Monoclinic Sr2CaSnTe3Se from first principles

Sr2CaSnTe3Se was modelled from Sr2CaSnTe4 (P2/m) by replacing 25% of the Te by Se in an ordered pattern.

How was it computed?
Our DFT code relaxed the cell in r2SCAN, with our DFT code's soft PAW datasets, plane waves to 500 eV, Gaussian smearing of 0.02 eV. That geometry also served for the hybrid HSE06 (VASP). A copy was also relaxed with PBEsol (our DFT code).

Computing times, on virtual CPUs of a shared AMD EPYC server
Method | k-points | One run
r2SCAN (our DFT code) | 3×5×3 | 59 s on 1 CPU
PBEsol (our DFT code) | 3×5×3 | 45 s on 1 CPU
rSCAN (GPAW) | 3×5×3 | not given
mTASK (VASP) | 3×5×3 | not given
HISS (our DFT code) | 2×3×2 | 80 s on 1 CPU
HSE06 (VASP) | 2×3×2 | not given
One run is the wall time to compute the 8-atom cell from scratch, at fixed geometry with those k-points, plus any analysis of its bands, orbitals and charges, which differs between methods.

Spin-orbit coupling is left out of the properties listed below, though the crystal holds Te.

Where are the atoms?
Monoclinic, Pm (No. 6), with a = 7.922 Å, b = 4.546 Å, c = 7.962 Å, β = 109.4°
Ca 1b (0.483, 1/2, 0.985)
Sr 1a (0.004, 0, 0.995), 1b (0.018, 1/2, 0.517)
Sn 1a (0.506, 0, 0.494)
Se 1a (0.255, 0, 0.763)
Te 1a (0.737, 0, 0.248), 1b (0.261, 1/2, 0.251), 1b (0.737, 1/2, 0.747)

Ca has 2 Se at 3.07 and 4 Te at 3.18 to 3.29 Å; Sn has 5 Te at 3.09 to 3.19 Å.

What is known of its stability?
At 0 K, r2SCAN finds no imaginary vibration at the zone centre. Its r2SCAN energy of mixing from Sr2CaSnTe4 and Sr2CaSnSe4 in the P2/m structure is +12 meV/atom.

What does the calculation predict?
Property | r2SCAN | HSE06 | PBEsol
Band gap (eV) | 2.03 | 2.34 | 1.55
Formation energy (eV/atom) | −1.602 | n/a | −1.394
Volume per atom (Å³) | 33.80 | n/a | 32.38
Mean static permittivity | 19.6 | n/a | 19.1
Bulk modulus (GPa) | n/a | n/a | 40

In r2SCAN the gap is indirect; the valence edge is mainly Te p and Sn s; the conduction edge is mainly Sr d and Ca d.